Monoclinic Y3Sc2BN6 from first principles

This crystal was modelled from Y3Sc2AlN6 (P2/m; itself made from ScN by substitution) by replacing Al by B.

The geometry is from r2SCAN (VASP, 520 eV cutoff) under symmetry constraints. Single-point runs followed with the hybrid HSE06 (Quantum ESPRESSO). Values from PBEsol (VASP) and the machine-learned potential PET-OMat-S follow a separate relaxation.

Computing times, on virtual CPUs of a shared Intel Xeon server
Method | k-points | One run
r2SCAN (VASP) | 4×8×3 | not given
PBEsol (VASP) | 4×8×3 | not given
HSE06 (Quantum ESPRESSO) | 3×4×2 | 7.2 min on 16 CPUs
PET-OMat-S | n/a | under 1 s on 1 CPU
One run is the wall time to compute the 12-atom cell from scratch, at fixed geometry with those k-points, plus any analysis of its bands, orbitals and charges, which differs between methods.

A machine-learned potential finds that this structure, once disturbed, distorts and gains at least 449 meV per atom.

Monoclinic, P2/m (No. 10), with a = 5.876 Å, b = 3.178 Å, c = 8.158 Å, β = 92.7°
N 2m (0.127, 0, 0.630), 2n (0.390, 1/2, 0.310), 1b (0, 1/2, 0), 1d (1/2, 0, 0)
B 1f (0, 1/2, 1/2)
Sc 2n (0.662, 1/2, 0.159)
Y 2m (0.166, 0, 0.178), 1g (1/2, 0, 1/2)

Y has 6 N at 2.29 to 2.50 Å; Sc has 6 N at 2.06 to 2.61 Å; B has 4 N at 2.03 Å.

Property | Method and value
Band gap (eV) | r2SCAN gives 0.71, HSE06 gives 1.33, PBEsol gives 0.18
Formation energy (eV/atom) | r2SCAN gives −1.255, PBEsol gives −1.180, PET-OMat-S gives −1.082
Volume per atom (Å³) | r2SCAN gives 12.68, PBEsol gives 12.36, PET-OMat-S gives 12.73
Harmonic-mean electron mass (m_e) | r2SCAN gives 0.304
Harmonic-mean hole mass (m_e) | r2SCAN gives 0.35

In r2SCAN the gap is direct; the valence edge is mainly N p; the conduction edge is mainly Sc d and Y d.

At 0 K, PET-OMat-S finds it unstable, with imaginary vibration at the zone centre (down to 699i cm⁻¹).